Relaxed structures: Cd4Hg3SeTe6

One point defect at a time was put into Cd4Hg3SeTe6: Te vacancy (site 1 of 6); Te vacancy (site 3 of 6). The perfect cell has 28 atoms. Its lattice was held, and the atoms relaxed.

Cd4Hg3SeTe6 (P1), relaxed in HSE06:
28
Lattice="0 9.2164 0 10.0111 -2.3041 0.0058 4.2091 4.6082 -10.4519" pbc="T T T"
Te 9.43 4.608 -9.341
Te 9.43 9.216 -9.341
Hg 7.805 6.911 -9.039
Hg 7.805 11.52 -9.039
Te 3.179 4.609 -7.892
Te 3.179 9.217 -7.892
Hg 11.584 4.609 -7.485
Hg 11.584 9.217 -7.485
Te 6.805 2.305 -6.371
Te 6.805 6.913 -6.371
Cd 5.22 4.609 -5.924
Cd 5.22 9.217 -5.924
Te 10.575 4.608 -4.834
Te 10.575 9.217 -4.834
Cd 8.962 2.304 -4.541
Cd 8.962 6.912 -4.541
Te 4.19 4.608 -3.283
Te 4.19 9.216 -3.283
Cd 2.593 2.304 -2.831
Cd 2.593 6.912 -2.831
Te 7.974 2.304 -1.877
Te 7.974 6.913 -1.877
Cd 6.374 0 -1.473
Cd 6.374 4.608 -1.473
Se 1.564 2.304 -0.364
Se 1.564 6.912 -0.364
Hg 0.117 -0.001 -0.035
Hg 0.117 4.607 -0.035

Cd4Hg3SeTe6 (P1), relaxed in PBEsol:
28
Lattice="0.0005 9.1226 0.0018 9.9186 -2.2801 0.0062 4.1696 4.5595 -10.3428" pbc="T T T"
Te 9.351 4.559 -9.243
Te 9.351 9.12 -9.242
Hg 7.734 6.839 -8.945
Hg 7.734 11.4 -8.944
Te 3.16 4.561 -7.812
Te 3.16 9.122 -7.811
Hg 11.482 4.561 -7.401
Hg 11.482 9.122 -7.4
Te 6.737 2.281 -6.302
Te 6.737 6.842 -6.302
Cd 5.165 4.561 -5.854
Cd 5.165 9.122 -5.854
Te 10.47 4.561 -4.776
Te 10.47 9.123 -4.775
Cd 8.867 2.28 -4.49
Cd 8.867 6.842 -4.489
Te 4.146 4.561 -3.244
Te 4.146 9.122 -3.243
Cd 2.564 2.28 -2.807
Cd 2.565 6.841 -2.806
Te 7.895 2.281 -1.855
Te 7.896 6.842 -1.854
Cd 6.314 0 -1.461
Cd 6.314 4.561 -1.46
Se 1.554 2.28 -0.364
Se 1.555 6.842 -0.363
Hg 0.135 -0.001 -0.046
Hg 0.135 4.56 -0.045

A neutral Te vacancy (site 1 of 6) in Cd4Hg3SeTe6 (P1), 28-atom cell, relaxed in HSE06:
27
Lattice="0 9.2164 0 10.0111 -2.3041 0.0058 4.2091 4.6082 -10.4519" pbc="T T T"
Hg 4.346 4.674 -10.367
Hg 4.37 9.158 -10.35
Te 9.519 9.239 -9.41
Te 9.654 4.592 -9.269
Hg 8.038 6.836 -9.274
Hg 7.951 11.617 -9.182
Te 13.046 2.556 -7.911
Te 13.026 6.659 -7.916
Hg 12.049 9.22 -7.858
Te 6.838 6.901 -6.552
Te 6.78 2.301 -6.506
Cd 5.183 4.628 -6.117
Cd 5.175 9.184 -6.145
Hg 10.307 4.55 -5.801
Te 10.694 9.214 -5.047
Cd 8.783 1.99 -4.595
Cd 8.755 7.259 -4.584
Te 4.192 4.575 -3.409
Te 4.258 9.263 -3.38
Cd 2.523 2.288 -2.885
Cd 3.061 6.932 -2.456
Te 8.065 2.325 -1.924
Te 8.035 6.891 -1.925
Cd 6.374 4.588 -1.566
Cd 6.422 0.017 -1.464
Se 1.626 2.303 -0.406
Se 1.548 6.917 -0.346

A neutral Te vacancy (site 1 of 6) in Cd4Hg3SeTe6 (P1), 28-atom cell, relaxed in PBEsol:
27
Lattice="0.0005 9.1226 0.0018 9.9186 -2.2801 0.0062 4.1696 4.5595 -10.3428" pbc="T T T"
Hg 4.29 4.626 -10.247
Hg 4.338 9.068 -10.222
Te 9.456 9.138 -9.295
Hg 7.978 6.752 -9.181
Te 9.637 4.543 -9.144
Hg 7.905 11.498 -9.083
Te 12.873 2.573 -7.813
Te 12.882 6.547 -7.806
Hg 11.947 9.12 -7.726
Te 6.698 2.283 -6.45
Te 6.772 6.827 -6.502
Cd 5.112 4.591 -6.064
Cd 5.123 9.084 -6.062
Hg 9.914 4.535 -5.855
Te 10.6 9.122 -5.004
Cd 8.732 2.03 -4.578
Cd 8.734 7.096 -4.576
Te 4.164 4.524 -3.369
Te 4.241 9.179 -3.32
Cd 2.501 2.269 -2.857
Cd 3.067 6.861 -2.386
Te 8.02 2.311 -1.909
Te 7.981 6.807 -1.924
Cd 6.411 0.016 -1.464
Cd 6.326 4.538 -1.543
Se 1.62 2.274 -0.394
Se 1.533 6.854 -0.309

A neutral Te vacancy (site 1 of 6) in Cd4Hg3SeTe6 (P1), 28-atom cell, relaxed in r2SCAN:
27
Lattice="0.0001 9.2216 -0.0001 10.0054 -2.3053 0.009 4.2035 4.6109 -10.447" pbc="T T T"
Hg 4.327 4.698 -10.351
Hg 4.367 9.149 -10.329
Te 9.536 9.256 -9.387
Hg 8.079 6.842 -9.32
Te 9.676 4.583 -9.248
Hg 7.945 11.629 -9.225
Te 13.019 2.591 -7.885
Te 13.005 6.63 -7.889
Hg 12.15 9.224 -7.864
Te 6.843 6.903 -6.568
Te 6.759 2.303 -6.519
Cd 5.185 4.642 -6.109
Cd 5.18 9.177 -6.128
Hg 10.164 4.581 -5.687
Te 10.684 9.222 -5.064
Cd 8.763 1.985 -4.604
Cd 8.768 7.237 -4.598
Te 4.179 4.579 -3.406
Te 4.249 9.268 -3.369
Cd 2.502 2.292 -2.901
Cd 3.052 6.935 -2.444
Te 8.059 2.328 -1.924
Te 8.032 6.888 -1.936
Cd 6.361 4.589 -1.557
Cd 6.426 0.012 -1.464
Se 1.638 2.304 -0.412
Se 1.518 6.923 -0.348

A neutral Te vacancy (site 3 of 6) in Cd4Hg3SeTe6 (P1), 28-atom cell, relaxed in HSE06:
27
Lattice="0 9.2164 0 10.0111 -2.3041 0.0058 4.2091 4.6082 -10.4519" pbc="T T T"
Hg 4.996 9.214 -10.429
Te 9.518 4.611 -9.155
Te 9.511 9.214 -9.186
Hg 7.855 11.523 -9.164
Hg 7.808 6.907 -9.081
Te 3.319 4.612 -8.102
Te 3.257 9.209 -7.912
Hg 11.865 4.517 -7.317
Hg 11.867 9.3 -7.348
Te 6.866 2.302 -6.397
Te 6.817 6.916 -6.344
Cd 5.221 4.563 -6.013
Cd 5.238 9.264 -5.92
Cd 9.252 6.905 -5.045
Te 10.657 4.548 -4.723
Te 10.647 9.275 -4.749
Cd 8.885 2.307 -4.476
Te 4.241 4.622 -3.299
Te 4.245 9.205 -3.237
Cd 2.65 2.314 -2.688
Cd 2.653 6.905 -2.639
Te 8.159 2.309 -1.74
Cd 6.221 0.354 -1.302
Cd 6.197 4.251 -1.342
Hg 7.984 6.915 -0.972
Se 1.546 2.185 -0.295
Se 1.521 7.037 -0.275

A neutral Te vacancy (site 3 of 6) in Cd4Hg3SeTe6 (P1), 28-atom cell, relaxed in PBEsol:
27
Lattice="0.0005 9.1226 0.0018 9.9186 -2.2801 0.0062 4.1696 4.5595 -10.3428" pbc="T T T"
Hg 4.92 9.125 -10.33
Te 9.432 9.107 -9.085
Hg 7.791 11.396 -9.095
Te 9.434 4.573 -9.043
Hg 7.713 6.844 -9.004
Te 3.333 4.561 -8.102
Te 3.249 9.112 -7.847
Hg 11.769 4.457 -7.264
Hg 11.773 9.213 -7.285
Te 6.816 2.277 -6.343
Te 6.758 6.847 -6.279
Cd 5.178 4.513 -5.962
Cd 5.196 9.174 -5.85
Cd 9.203 6.83 -5.03
Te 10.592 4.485 -4.681
Te 10.58 9.189 -4.703
Cd 8.816 2.282 -4.433
Te 4.209 4.578 -3.273
Te 4.221 9.11 -3.195
Cd 2.649 2.29 -2.644
Cd 2.64 6.836 -2.597
Te 8.111 2.287 -1.715
Cd 6.206 0.314 -1.286
Cd 6.182 4.251 -1.345
Hg 7.591 6.838 -0.711
Se 1.496 2.136 -0.297
Se 1.484 7.002 -0.267

A neutral Te vacancy (site 3 of 6) in Cd4Hg3SeTe6 (P1), 28-atom cell, relaxed in r2SCAN:
27
Lattice="0.0001 9.2216 -0.0001 10.0054 -2.3053 0.009 4.2035 4.6109 -10.447" pbc="T T T"
Te 9.503 9.218 -9.164
Hg 7.883 11.546 -9.188
Te 9.542 4.614 -9.125
Hg 7.827 6.895 -9.084
Te 3.293 4.612 -8.114
Te 3.255 9.217 -7.953
Hg 11.91 9.283 -7.256
Hg 11.933 4.544 -7.209
Te 6.849 2.307 -6.404
Te 6.788 6.916 -6.341
Cd 5.193 4.558 -6.021
Cd 5.213 9.276 -5.948
Cd 9.219 6.908 -5.036
Te 10.618 4.549 -4.678
Te 10.606 9.281 -4.706
Cd 8.826 2.309 -4.449
Te 4.215 4.623 -3.293
Te 4.26 9.208 -3.24
Cd 2.652 2.289 -2.688
Cd 2.654 6.932 -2.64
Te 8.162 2.324 -1.707
Cd 6.226 0.365 -1.286
Cd 6.181 4.253 -1.335
Hg 7.798 6.909 -1.063
Se 1.523 2.147 -0.293
Se 1.499 7.077 -0.271
Hg 1.021 4.608 -0.107
